Computed properties of HfTiW2O10 (Pmm2)

This crystal was built from SnWO5 (Pmm2; itself made from Ta2O5 by substitution) by replacing Sn by Hf, then replacing 50% of the Hf by Ge in an ordered pattern, then replacing Ge by Ti.

Method
VASP relaxed the cell in PBEsol, with PBE PAW potentials (O, Ti_sv, Hf_pv, W_sv), a 520 eV cutoff, Gaussian smearing of 0.1 eV. That geometry also served for r2SCAN (VASP). A copy was also relaxed with the machine-learned potential PET-OMat-S.

Computing times, on virtual CPUs of a shared server
Method | k-points | One run
PBEsol (VASP) | 9×5×5 | 5.4 min on 2 CPUs
r2SCAN (VASP) | 9×5×5 | 2.6 min on 8 CPUs
PET-OMat-S | n/a | under 1 s on 1 CPU
One run is the wall time to compute the 14-atom cell from scratch, at fixed geometry with those k-points, plus any analysis of its bands, orbitals and charges, which differs between methods.

A machine-learned potential finds that this structure, once disturbed, distorts and gains at least 7 meV per atom. Spin-orbit coupling is left out of the properties listed below, though the crystal holds W.

Properties
Property | Method and value
Band gap (eV) | PBEsol gives 0.16, r2SCAN gives 0.49
Formation energy (eV/atom) | PBEsol gives −2.600
Volume per atom (Å³) | PBEsol gives 12.37, PET-OMat-S gives 12.92

Stability
At 0 K, PET-OMat-S finds it unstable, with imaginary vibration at the zone centre (down to 325i cm⁻¹).

Structure
The crystal is orthorhombic (Pmm2). Its primitive cell in extended XYZ format, in Å:
14
Lattice="3.7681 0 0 0 7.3527 0 0 0 6.2489" pbc="T T T"
O 1.884 5.476 0.097
O 1.884 1.877 0.097
O 1.884 3.676 3.531
O 1.884 0 2.501
O 0 5.129 1.974
O 0 3.676 5.8
O 0 1.32 4.517
O 0 2.224 1.974
O 0 0 0.62
O 0 6.032 4.517
Ti 0 3.676 3.14
Hf 0 0 2.907
W 0 5.516 0.017
W 0 1.836 0.017

Hf has 7 O at 1.93 to 2.41 Å; Ti has 4 O at 1.86 to 1.92 Å; W has 6 O at 1.82 to 1.99 Å.